Relaxed structures: ZrSe2

In ZrSe2, one Zr atom in 8 was replaced by Y or Hf. All runs used one cell of 24 atoms, in which the atoms and the lattice relaxed.

Y substituting for Zr in ZrSe2 (Pca21), 1 in 8, relaxed in PBEsol (GPAW):
24
Lattice="-0.0112 6.3115 6.4272 0.0064 -6.3722 6.4878 6.67 -6.351 0.0278" pbc="T T T"
Se 0.764 -0.51 0.922
Zr 2.899 -1.814 1.539
Zr 6.254 -4.564 1.594
Se 1.624 -3.613 3.203
Se 4.881 -2.785 3.164
Se 5.952 -5.758 4.112
Se 2.599 -0.559 4.076
Zr 3.693 -4.602 4.795
Zr 0.415 -1.757 4.773
Se 1.611 -3.646 6.391
Se 1.71 2.596 6.439
Se 5.029 -9.079 6.454
Se 4.94 -2.786 6.457
Se 4.134 0.463 7.225
Se 4.075 -5.866 7.28
Se 0.75 -0.57 7.299
Zr 6.229 -4.591 8.013
Zr 2.914 -1.83 7.998
Se 1.787 -3.768 9.565
Se 5.016 -2.704 9.636
Se 5.892 -5.818 10.45
Se 2.635 -0.553 10.432
Zr 3.778 -4.575 11.237
Y 0.392 -1.906 11.248

Hf substituting for Zr in ZrSe2 (Pca21), 1 in 8, relaxed in PBEsol (GPAW):
24
Lattice="-0.004 6.3291 6.38 -0.0041 -6.3126 6.3637 6.6596 -6.3208 -0.0123" pbc="T T T"
Se 0.747 -0.546 0.82
Zr 6.232 -4.532 1.489
Zr 2.908 -1.783 1.513
Se 1.681 -3.627 3.114
Se 5.028 -2.684 3.113
Se 5.905 -5.778 3.991
Se 2.578 -0.54 4.005
Zr 3.757 -4.537 4.681
Zr 0.427 -1.782 4.696
Se 4.966 -9.002 6.282
Se 1.656 -3.625 6.303
Se 4.973 -2.684 6.292
Se 1.64 2.71 6.306
Se 4.077 -5.767 7.185
Se 0.745 -0.539 7.189
Se 4.07 0.56 7.193
Zr 6.233 -4.533 7.87
Zr 2.899 -1.774 7.884
Se 1.65 -3.593 9.5
Se 5.013 -2.686 9.478
Se 5.907 -5.767 10.378
Se 2.568 -0.544 10.385
Zr 3.746 -4.524 11.054
Hf 0.412 -1.757 11.094
